Relaxed structures: KScRu2O6

Films of KScRu2O6 with (100) faces were cut to different thicknesses. Each has the bulk's composition, and bare surfaces. Indices refer to the conventional cell of the ordered crystal (Imm2). The in-plane lattice was held at the bulk's, and all atoms relaxed.

The (100) surface of KScRu2O6 (Imm2), 5.6 Å film, spin-polarized, relaxed in r2SCAN:
20
Lattice="7.5808 0 0 0 5.3725 0 0 0 18.2947" pbc="T T F"
K 3.79 2.658 6.809
O 1.438 3.753 6.948
O 6.143 3.753 6.948
O 0 0.57 7.493
Ru 1.786 5.245 7.924
Ru 5.794 5.245 7.924
Sc 0 2.528 8.021
O 3.79 4.938 8.286
O 2.044 1.773 8.591
O 5.537 1.773 8.591
O 1.747 4.459 9.704
O 5.834 4.459 9.704
O 0 2.251 10.009
Sc 3.79 5.215 10.274
Ru 2.004 2.558 10.371
Ru 5.577 2.558 10.371
O 3.79 3.256 10.802
O 2.353 1.067 11.346
O 5.228 1.067 11.346
K 0 5.344 11.486

The (100) surface of KScRu2O6 (Imm2), 5.6 Å film, spin-polarized, relaxed in PBEsol (doubtful):
20
Lattice="7.385 0 0 0 5.3482 0 0 0 18.2947" pbc="T T F"
K 3.692 2.686 6.671
O 1.335 3.728 6.991
O 6.05 3.728 6.991
O 0 0.62 7.429
Sc 0 2.541 7.999
Ru 1.769 5.24 7.978
Ru 5.616 5.24 7.978
O 3.692 4.887 8.193
O 2.092 1.709 8.561
O 5.293 1.709 8.561
O 1.6 4.383 9.734
O 5.785 4.383 9.734
O 0 2.213 10.102
Ru 1.923 2.566 10.316
Ru 5.462 2.566 10.316
Sc 3.692 5.215 10.295
O 3.692 3.294 10.866
O 2.357 1.054 11.303
O 5.028 1.054 11.303
K 0 0.012 11.624

The (100) surface of KScRu2O6 (Imm2), 8.4 Å film, spin-polarized, relaxed in r2SCAN:
30
Lattice="7.5808 0 0 0 5.3725 0 0 0 21.1083" pbc="T T F"
O 1.422 3.883 6.625
O 6.158 3.883 6.625
K 3.79 2.581 6.939
O 3.79 5.06 7.545
O 0 0.778 7.748
Sc 0 2.919 7.765
Ru 1.881 5.256 7.828
Ru 5.7 5.256 7.828
O 1.374 3.88 9.077
O 6.206 3.88 9.077
O 2.407 1.241 9.248
O 5.174 1.241 9.248
K 0 0.006 10.554
Sc 3.79 0.326 10.554
O 0 2.322 10.554
Ru 1.933 2.706 10.554
Ru 5.648 2.706 10.554
O 3.79 3.551 10.554
O 2.407 1.241 11.86
O 5.174 1.241 11.86
O 1.374 3.88 12.031
O 6.206 3.88 12.031
Sc 0 2.919 13.343
Ru 1.881 5.256 13.281
Ru 5.7 5.256 13.281
O 0 0.778 13.36
O 3.79 5.06 13.563
K 3.79 2.581 14.169
O 1.422 3.883 14.483
O 6.158 3.883 14.483

The (100) surface of KScRu2O6 (Imm2), 8.4 Å film, spin-polarized, relaxed in PBEsol (doubtful):
30
Lattice="7.385 0 0 0 5.3482 0 0 0 21.1083" pbc="T T F"
O 1.366 3.842 6.615
O 6.019 3.842 6.615
K 3.692 2.611 6.865
O 3.692 5.201 7.413
O 0 0.791 7.756
Sc 0 2.88 7.789
Ru 1.85 5.21 7.802
Ru 5.535 5.21 7.802
O 1.38 3.845 9.082
O 6.005 3.845 9.082
O 2.328 1.235 9.257
O 5.057 1.235 9.257
Sc 3.692 0.329 10.554
O 0 2.264 10.554
Ru 1.895 2.657 10.554
Ru 5.49 2.657 10.554
O 3.692 3.55 10.554
K 0 5.318 10.554
O 2.328 1.235 11.852
O 5.057 1.235 11.852
O 1.38 3.845 12.027
O 6.005 3.845 12.027
Sc 0 2.88 13.319
Ru 1.85 5.21 13.306
Ru 5.535 5.21 13.306
O 0 0.791 13.352
O 3.692 5.201 13.695
K 3.692 2.611 14.243
O 1.366 3.842 14.493
O 6.019 3.842 14.493

The (100) surface of KScRu2O6 (Imm2), 11.3 Å film, spin-polarized, relaxed in r2SCAN:
40
Lattice="7.5808 0 0 0 5.3725 0 0 0 23.922" pbc="T T F"
O 1.447 3.991 6.574
O 6.134 3.991 6.574
K 3.79 2.605 7.331
O 3.79 5.135 7.544
Sc 0 2.941 7.568
O 0 0.833 7.779
Ru 1.896 5.262 7.873
Ru 5.685 5.262 7.873
O 1.362 3.714 9.009
O 6.219 3.714 9.009
O 2.381 1.1 9.413
O 5.2 1.1 9.413
K 0 0.004 10.446
O 3.79 3.477 10.414
Ru 1.908 2.703 10.57
Ru 5.673 2.703 10.57
Sc 3.79 0.215 10.852
O 0 2.306 10.961
O 2.333 1.335 11.933
O 5.248 1.335 11.933
O 1.458 4.021 11.989
O 6.123 4.021 11.989
O 3.79 4.993 12.961
Sc 0 2.901 13.07
Ru 1.882 0.017 13.352
Ru 5.699 0.017 13.352
O 0 0.791 13.508
K 3.79 2.69 13.476
O 1.41 3.786 14.509
O 6.171 3.786 14.509
O 2.429 1.028 14.913
O 5.152 1.028 14.913
Ru 1.895 2.576 16.049
Ru 5.686 2.576 16.049
O 3.79 3.519 16.143
Sc 3.79 0.254 16.354
O 0 2.449 16.378
K 0 5.291 16.591
O 2.344 1.305 17.348
O 5.237 1.305 17.348

The (100) surface of KScRu2O6 (Imm2), 11.3 Å film, spin-polarized, relaxed in PBEsol (doubtful):
40
Lattice="7.385 0 0 0 5.3482 0 0 0 23.922" pbc="T T F"
O 1.386 4.004 6.539
O 5.999 4.004 6.539
K 3.692 2.697 6.694
O 3.692 5.196 7.498
Sc 0 2.934 7.57
O 0 0.861 7.784
Ru 1.864 5.24 7.881
Ru 5.521 5.24 7.881
O 1.376 3.666 8.99
O 6.009 3.666 8.99
O 2.278 1.115 9.398
O 5.107 1.115 9.398
K 0 5.306 10.443
Ru 1.884 2.631 10.523
Ru 5.501 2.631 10.523
O 3.692 3.484 10.481
Sc 3.692 0.205 10.937
O 0 2.243 10.942
O 2.255 1.296 11.957
O 5.13 1.296 11.957
O 1.438 3.97 11.965
O 5.947 3.97 11.965
Sc 0 2.879 12.985
O 3.692 4.917 12.98
O 0 0.81 13.441
Ru 1.808 5.305 13.398
Ru 5.577 5.305 13.398
K 3.692 2.631 13.479
O 1.415 3.789 14.524
O 5.97 3.789 14.524
O 2.317 0.992 14.932
O 5.068 0.992 14.932
Ru 1.829 2.566 16.041
Ru 5.556 2.566 16.041
O 3.692 3.535 16.138
Sc 3.692 0.26 16.352
O 0 2.521 16.424
K 0 0.023 17.228
O 2.306 1.33 17.383
O 5.079 1.33 17.383
